Orthorhombic Co6PtNi from first principles

The starting structure is that of Co3Ni (P-6m2), with half of the Ni replaced by Pt in one ordered arrangement.

The geometry is from r2SCAN (VASP, 450 eV cutoff) under symmetry constraints. Single-point runs followed with MGGAC (VASP). Values from PBEsol (VASP) and the machine-learned potential MACE-MPA-0 follow a separate relaxation.

Computing times, on virtual CPUs of a shared AMD EPYC server
Method | k-points | One run
r2SCAN (VASP) | 15×5×9 | not given
PBEsol (VASP) | 15×5×9 | not given
MGGAC (VASP) | 15×5×9 | not given
SCAN (VASP) | 15×5×9 | not given
MACE-MPA-0 | n/a | 1 s on 1 CPU
PBEsol+DMFT (w2dynamics) | 14×8×4 | 19 min on 16 CPUs
One run is the wall time to compute the 8-atom cell from scratch, at fixed geometry with those k-points, plus any analysis of its bands, orbitals and charges, which differs between methods. DMFT's k-points and times are for primitive cells, which can have fewer atoms, and one run covers its bands and all the iterations of its loop.

r2SCAN tends to overstate a metal's moments. MGGAC is a meta-GGA whose exchange comes from a model hole and depends on the kinetic energy density alone. The density of states is a broadened average over interpolated bands, and can be 20% or more from the value at the Fermi level itself. The spins were started parallel, and another order may lie lower.

Property | r2SCAN | PBEsol | MACE-MPA-0 | MGGAC
Formation energy (eV/atom) | −0.035 | −0.005 | −0.008 | n/a
Spin moment per atom (μB) | 1.50 | 1.35 | n/a | 1.50
Volume per atom (Å³) | 11.40 | 11.07 | 11.64 | n/a
Bulk modulus (GPa) | n/a | n/a | 208 | n/a
Density of states at E_F (states/eV per atom) | 0.80 | 0.93 | n/a | 0.72

It has no band gap in r2SCAN, and the states at the Fermi level are mainly Co d. Dynamical mean-field theory (PBEsol+DMFT in w2dynamics; U = 7.3 eV and J = 0.88 eV on Co d; U = 8.5 eV and J = 0.93 eV on Ni d) describes the paramagnet at 600 K. Such results depend on U and J. The paramagnet is a Fermi liquid. It has a mass enhancement of 2.4 and unscreened d moments of up to 1.0 μB.

At 0 K, MACE-MPA-0 finds no imaginary vibration in a supercell of 64 atoms.

{"space_group": "Pmm2 (No. 25)", "abc_angstrom": [2.57, 8.173, 4.341], "angles": [90, 90, 90], "sites": [["Co", "1b", 0, 0.5, 0.999], ["Co", "2g", 0, 0.2582, 0.3409], ["Co", "1d", 0.5, 0.5, 0.4929], ["Co", "2h", 0.5, 0.2621, 0.8316], ["Ni", "1c", 0.5, 0, 0.499], ["Pt", "1a", 0, 0, 0.9976]]}